Relaxed structures: In2TeSe

The amount of As in In2TeSe was varied, by putting it in place of one Te atom in cells of 32 and 16 atoms. In each cell the atoms and the lattice relaxed.

In2TeSe (P-6m2), relaxed in rev-vdW-DF2 (VASP):
{"group": "P-6m2", "cell": {"a": 4.216, "c": 17.065}, "sites": [["In", "2g", 0, 0, 0.0819], ["In", "2i", "2/3", "1/3", 0.4174], ["Se", "2g", 0, 0, 0.3471], ["Te", "2h", "1/3", "2/3", 0.168]]}

In2TeSe (P-6m2), relaxed in BEEF-vdW (VASP):
{"group": "P-6m2", "cell": {"a": 4.284, "c": 18.391}, "sites": [["In", "2g", 0, 0, 0.0774], ["In", "2i", "2/3", "1/3", 0.422], ["Se", "2g", 0, 0, 0.357], ["Te", "2h", "1/3", "2/3", 0.157]]}

In2TeSe (P-6m2), relaxed in SCAN+rVV10 (VASP):
{"group": "P-6m2", "cell": {"a": 4.171, "c": 17.169}, "sites": [["In", "2g", 0, 0, 0.0802], ["In", "2i", "2/3", "1/3", 0.4194], ["Se", "2g", 0, 0, 0.3505], ["Te", "2h", "1/3", "2/3", 0.1646]]}

As substituting for Te in In2TeSe (P-6m2), 12.5% As, spin-polarized, relaxed in rev-vdW-DF2 (VASP):
{"group": "P3m1", "cell": {"a": 8.463, "c": 16.701}, "sites": [["As", "1a", 0, 0, 0.83], ["In", "1b", "1/3", "2/3", 0.0827], ["In", "1b", "1/3", "2/3", 0.9154], ["In", "1c", "2/3", "1/3", 0.4183], ["In", "1c", "2/3", "1/3", 0.5878], ["In", "3d", 0.1668, 0.3336, 0.4173], ["In", "3d", 0.1668, 0.3336, 0.5865], ["In", "3d", 0.3071, 0.1535, 0.9108], ["In", "3d", 0.3322, 0.1661, 0.0789], ["Se", "1b", "1/3", "2/3", 0.346], ["Se", "1b", "1/3", "2/3", 0.657], ["Se", "3d", 0.3315, 0.1658, 0.6575], ["Se", "3d", 0.3337, 0.1668, 0.3468], ["Te", "1a", 0, 0, 0.1682], ["Te", "3d", 0.5012, 0.0025, 0.1675], ["Te", "3d", 0.5013, 0.0027, 0.833]]}

As substituting for Te in In2TeSe (P-6m2), 12.5% As, spin-polarized, relaxed in BEEF-vdW (VASP):
{"group": "P3m1", "cell": {"a": 8.621, "c": 17.626}, "sites": [["As", "1a", 0, 0, 0.841], ["In", "1b", "1/3", "2/3", 0.0791], ["In", "1b", "1/3", "2/3", 0.9174], ["In", "1c", "2/3", "1/3", 0.4208], ["In", "1c", "2/3", "1/3", 0.5845], ["In", "3d", 0.1667, 0.3334, 0.5838], ["In", "3d", 0.1667, 0.3335, 0.4205], ["In", "3d", 0.3102, 0.1551, 0.9137], ["In", "3d", 0.3329, 0.1664, 0.0765], ["Se", "1b", "1/3", "2/3", 0.3539], ["Se", "1b", "1/3", "2/3", 0.6498], ["Se", "3d", 0.3324, 0.1662, 0.6501], ["Se", "3d", 0.3335, 0.1667, 0.3542], ["Te", "1a", 0, 0, 0.1595], ["Te", "3d", 0.5008, 0.0017, 0.1593], ["Te", "3d", 0.5011, 0.0023, 0.8399]]}

As substituting for Te in In2TeSe (P-6m2), 25% As, spin-polarized, relaxed in rev-vdW-DF2 (VASP):
16
Lattice="4.1901 0 0 -2.0951 3.6288 0 0 0 33.6381" pbc="T T T"
In 0 2.419 1.454
Te 2.095 1.21 2.935
Se 0 2.419 5.998
In 0 0 7.221
In 0 0 10.041
Se 0 2.419 11.257
As 2.095 1.21 14.049
In 0 2.419 15.115
In 0 2.419 17.966
Te 2.095 1.21 19.457
Se 0 2.419 22.498
In 0 0 23.715
In 0 0 26.531
Se 0 2.419 27.75
Te 2.095 1.21 30.817
In 0 2.419 32.301

As substituting for Te in In2TeSe (P-6m2), 25% As, spin-polarized, relaxed in r2SCAN+D3(BJ) (VASP):
16
Lattice="4.1715 0 0 -2.0858 3.6126 0 0 0 33.7965" pbc="T T T"
In 0 2.408 1.442
Te 2.086 1.204 2.895
Se 0 2.408 6.115
In 0 0 7.302
In 0 0 10.099
Se 0 2.408 11.277
As 2.086 1.204 14.246
In 0 2.408 15.164
In 0 2.408 18.002
Te 2.086 1.204 19.458
Se 0 2.408 22.645
In 0 0 23.826
In 0 0 26.621
Se 0 2.408 27.802
Te 2.086 1.204 31.012
In 0 2.408 32.467
